Relaxed structures: Zn5S2SeTe2

One point defect at a time was put into Zn5S2SeTe2: S vacancy (site 2 of 2); Zn vacancy (next to 3 S and 1 Se); Te vacancy (site 2 of 2). The perfect cell has 40 atoms. Its lattice was held, and the atoms relaxed.

A neutral S vacancy (site 2 of 2) in Zn5S2SeTe2 (R3m), 40-atom cell, relaxed in r2SCAN (our DFT code):
{"group": "R3m", "cell": {"a": 8.123, "c": 49.757}, "sites": [["S", "3a", 0, 0, 0.4851], ["S", "9b", 0.0017, 0.5008, 0.2133], ["S", "9b", 0.1679, 0.3359, 0.82], ["Se", "3a", 0, 0, 0.0895], ["Se", "9b", 0.1681, 0.3363, 0.4226], ["Te", "3a", 0, 0, 0.6836], ["Te", "3a", 0, 0, 0.947], ["Te", "9b", 0.0245, 0.5122, 0.9436], ["Te", "9b", 0.1677, 0.3354, 0.0198], ["Zn", "3a", 0, 0, 0.139], ["Zn", "3a", 0, 0, 0.2411], ["Zn", "3a", 0, 0, 0.5322], ["Zn", "3a", 0, 0, 0.7375], ["Zn", "3a", 0, 0, 0.9994], ["Zn", "9b", 0.0061, 0.503, 0.9967], ["Zn", "9b", 0.0065, 0.5032, 0.2609], ["Zn", "9b", 0.0148, 0.5074, 0.5337], ["Zn", "9b", 0.1671, 0.3341, 0.4722], ["Zn", "9b", 0.1673, 0.3346, 0.073]]}

A neutral S vacancy (site 2 of 2) in Zn5S2SeTe2 (R3m), 40-atom cell, relaxed in PBEsol (our DFT code):
{"group": "R3m", "cell": {"a": 8.063, "c": 49.45}, "sites": [["S", "3a", 0, 0, 0.5149], ["S", "9b", 0.0026, 0.5013, 0.5133], ["S", "9b", 0.1678, 0.3355, 0.1199], ["Se", "3a", 0, 0, 0.9105], ["Se", "9b", 0.0036, 0.5018, 0.9107], ["Te", "3a", 0, 0, 0.0529], ["Te", "3a", 0, 0, 0.3168], ["Te", "9b", 0.0023, 0.5011, 0.3134], ["Te", "9b", 0.1807, 0.3614, 0.39], ["Zn", "3a", 0, 0, 0.0006], ["Zn", "3a", 0, 0, 0.2628], ["Zn", "3a", 0, 0, 0.4677], ["Zn", "3a", 0, 0, 0.7599], ["Zn", "3a", 0, 0, 0.8609], ["Zn", "9b", 0.0012, 0.5006, 0.8609], ["Zn", "9b", 0.0016, 0.5008, 0.2602], ["Zn", "9b", 0.1702, 0.3404, 0.0724], ["Zn", "9b", 0.1703, 0.3407, 0.3369], ["Zn", "9b", 0.1732, 0.3465, 0.7994]]}

A neutral S vacancy (site 2 of 2) in Zn5S2SeTe2 (R3m), 40-atom cell, relaxed in LDA (CP2K):
{"group": "R3m", "cell": {"a": 8.001, "c": 49.07}, "sites": [["S", "3a", 0, 0, 0.4852], ["S", "9b", 0.0021, 0.501, 0.2133], ["S", "9b", 0.1681, 0.3361, 0.8201], ["Se", "3a", 0, 0, 0.0896], ["Se", "9b", 0.1685, 0.3371, 0.4228], ["Te", "3a", 0, 0, 0.6831], ["Te", "3a", 0, 0, 0.947], ["Te", "9b", 0.0279, 0.514, 0.9432], ["Te", "9b", 0.1678, 0.3356, 0.02], ["Zn", "3a", 0, 0, 0.1392], ["Zn", "3a", 0, 0, 0.2398], ["Zn", "3a", 0, 0, 0.5324], ["Zn", "3a", 0, 0, 0.7373], ["Zn", "3a", 0, 0, 0.9994], ["Zn", "9b", 0.0065, 0.5033, 0.2606], ["Zn", "9b", 0.0077, 0.5038, 0.9964], ["Zn", "9b", 0.0105, 0.5052, 0.5341], ["Zn", "9b", 0.1673, 0.3347, 0.4726], ["Zn", "9b", 0.1675, 0.335, 0.0733]]}

A neutral Zn vacancy (next to 3 S and 1 Se) in Zn5S2SeTe2 (R3m), 40-atom cell, relaxed in r2SCAN (our DFT code):
{"group": "R3m", "cell": {"a": 8.123, "c": 49.757}, "sites": [["S", "3a", 0, 0, 0.2107], ["S", "3a", 0, 0, 0.4835], ["S", "9b", 0.0015, 0.5007, 0.2114], ["S", "9b", 0.0099, 0.505, 0.4838], ["Se", "3a", 0, 0, 0.0925], ["Se", "9b", 0.0019, 0.5009, 0.0886], ["Te", "3a", 0, 0, 0.6868], ["Te", "3a", 0, 0, 0.946], ["Te", "9b", 0.0008, 0.5004, 0.6871], ["Te", "9b", 0.0012, 0.5006, 0.9462], ["Zn", "3a", 0, 0, 0.256], ["Zn", "3a", 0, 0, 0.5297], ["Zn", "3a", 0, 0, 0.7422], ["Zn", "3a", 0, 0, 0.9981], ["Zn", "9b", 0.0009, 0.5005, 0.9984], ["Zn", "9b", 0.0012, 0.5006, 0.2568], ["Zn", "9b", 0.0016, 0.5008, 0.5291], ["Zn", "9b", 0.0134, 0.5067, 0.7424], ["Zn", "9b", 0.1728, 0.3455, 0.4726]]}

A neutral Zn vacancy (next to 3 S and 1 Se) in Zn5S2SeTe2 (R3m), 40-atom cell, relaxed in PBEsol (our DFT code):
{"group": "R3m", "cell": {"a": 8.063, "c": 49.45}, "sites": [["S", "3a", 0, 0, 0.5167], ["S", "3a", 0, 0, 0.7895], ["S", "9b", 0.1673, 0.3346, 0.1222], ["S", "9b", 0.1698, 0.3395, 0.8499], ["Se", "3a", 0, 0, 0.9062], ["Se", "9b", 0.1678, 0.3355, 0.2447], ["Te", "3a", 0, 0, 0.054], ["Te", "3a", 0, 0, 0.3129], ["Te", "9b", 0.1673, 0.3346, 0.6459], ["Te", "9b", 0.1674, 0.3347, 0.387], ["Zn", "3a", 0, 0, 0.0019], ["Zn", "3a", 0, 0, 0.2579], ["Zn", "3a", 0, 0, 0.4704], ["Zn", "3a", 0, 0, 0.7441], ["Zn", "9b", 0.013, 0.5065, 0.8606], ["Zn", "9b", 0.1672, 0.3345, 0.3348], ["Zn", "9b", 0.1674, 0.3348, 0.0767], ["Zn", "9b", 0.1675, 0.3349, 0.8044], ["Zn", "9b", 0.174, 0.3481, 0.5909]]}

A neutral Zn vacancy (next to 3 S and 1 Se) in Zn5S2SeTe2 (R3m), 40-atom cell, relaxed in LDA (CP2K):
{"group": "R3m", "cell": {"a": 8.001, "c": 49.07}, "sites": [["S", "3a", 0, 0, 0.2103], ["S", "3a", 0, 0, 0.4833], ["S", "9b", 0.0011, 0.5005, 0.2109], ["S", "9b", 0.0052, 0.5026, 0.4834], ["Se", "3a", 0, 0, 0.0945], ["Se", "9b", 0.0022, 0.5011, 0.0888], ["Te", "3a", 0, 0, 0.6871], ["Te", "3a", 0, 0, 0.9458], ["Te", "9b", 0.0013, 0.5006, 0.9462], ["Te", "9b", 0.0015, 0.5008, 0.6875], ["Zn", "3a", 0, 0, 0.2558], ["Zn", "3a", 0, 0, 0.5297], ["Zn", "3a", 0, 0, 0.7421], ["Zn", "3a", 0, 0, 0.998], ["Zn", "9b", 0.0012, 0.5006, 0.529], ["Zn", "9b", 0.0013, 0.5007, 0.9985], ["Zn", "9b", 0.0014, 0.5007, 0.2565], ["Zn", "9b", 0.0151, 0.5076, 0.7425], ["Zn", "9b", 0.1729, 0.3459, 0.4727]]}

A neutral Te vacancy (site 2 of 2) in Zn5S2SeTe2 (R3m), 40-atom cell, relaxed in r2SCAN (our DFT code):
{"group": "R3m", "cell": {"a": 8.123, "c": 49.757}, "sites": [["S", "3a", 0, 0, 0.2119], ["S", "3a", 0, 0, 0.4861], ["S", "9b", 0.1673, 0.3346, 0.8175], ["S", "9b", 0.1702, 0.3403, 0.5456], ["Se", "3a", 0, 0, 0.0876], ["Se", "9b", 0.0003, 0.5001, 0.0889], ["Te", "3a", 0, 0, 0.6859], ["Te", "9b", 0.1725, 0.345, 0.2767], ["Te", "9b", 0.1747, 0.3495, 0.0187], ["Zn", "3a", 0, 0, 0.011], ["Zn", "3a", 0, 0, 0.1376], ["Zn", "3a", 0, 0, 0.2597], ["Zn", "3a", 0, 0, 0.5343], ["Zn", "3a", 0, 0, 0.7394], ["Zn", "9b", 0.0018, 0.5009, 0.1387], ["Zn", "9b", 0.1673, 0.3345, 0.8648], ["Zn", "9b", 0.1684, 0.3368, 0.0725], ["Zn", "9b", 0.171, 0.3421, 0.3286], ["Zn", "9b", 0.2085, 0.4169, 0.5926]]}

A neutral Te vacancy (site 2 of 2) in Zn5S2SeTe2 (R3m), 40-atom cell, relaxed in PBEsol (our DFT code):
{"group": "R3m", "cell": {"a": 8.063, "c": 49.45}, "sites": [["S", "3a", 0, 0, 0.5137], ["S", "3a", 0, 0, 0.788], ["S", "9b", 0.0014, 0.5007, 0.5159], ["S", "9b", 0.007, 0.5035, 0.7877], ["Se", "3a", 0, 0, 0.9125], ["Se", "9b", 0.1669, 0.3337, 0.2444], ["Te", "3a", 0, 0, 0.3139], ["Te", "9b", 0.0138, 0.5069, 0.0569], ["Te", "9b", 0.0183, 0.5092, 0.3146], ["Zn", "3a", 0, 0, 0.2605], ["Zn", "3a", 0, 0, 0.4655], ["Zn", "3a", 0, 0, 0.7401], ["Zn", "3a", 0, 0, 0.8624], ["Zn", "3a", 0, 0, 0.9885], ["Zn", "9b", 0.0015, 0.5008, 0.4685], ["Zn", "9b", 0.0037, 0.5018, 0.261], ["Zn", "9b", 0.0099, 0.5049, 0.005], ["Zn", "9b", 0.086, 0.543, 0.7408], ["Zn", "9b", 0.1676, 0.3352, 0.1945]]}

A neutral Te vacancy (site 2 of 2) in Zn5S2SeTe2 (R3m), 40-atom cell, relaxed in LDA (CP2K):
{"group": "R3m", "cell": {"a": 8.001, "c": 49.07}, "sites": [["S", "3a", 0, 0, 0.2119], ["S", "3a", 0, 0, 0.4865], ["S", "9b", 0.1673, 0.3346, 0.8175], ["S", "9b", 0.1704, 0.3408, 0.5457], ["Se", "3a", 0, 0, 0.0877], ["Se", "9b", 0.0005, 0.5003, 0.089], ["Te", "3a", 0, 0, 0.6861], ["Te", "9b", 0.1736, 0.3472, 0.2763], ["Te", "9b", 0.1755, 0.3509, 0.0187], ["Zn", "3a", 0, 0, 0.0104], ["Zn", "3a", 0, 0, 0.1377], ["Zn", "3a", 0, 0, 0.2597], ["Zn", "3a", 0, 0, 0.5347], ["Zn", "3a", 0, 0, 0.7396], ["Zn", "9b", 0.002, 0.501, 0.1389], ["Zn", "9b", 0.1674, 0.3348, 0.8648], ["Zn", "9b", 0.1682, 0.3365, 0.0724], ["Zn", "9b", 0.1714, 0.3427, 0.3283], ["Zn", "9b", 0.2105, 0.4209, 0.5925]]}
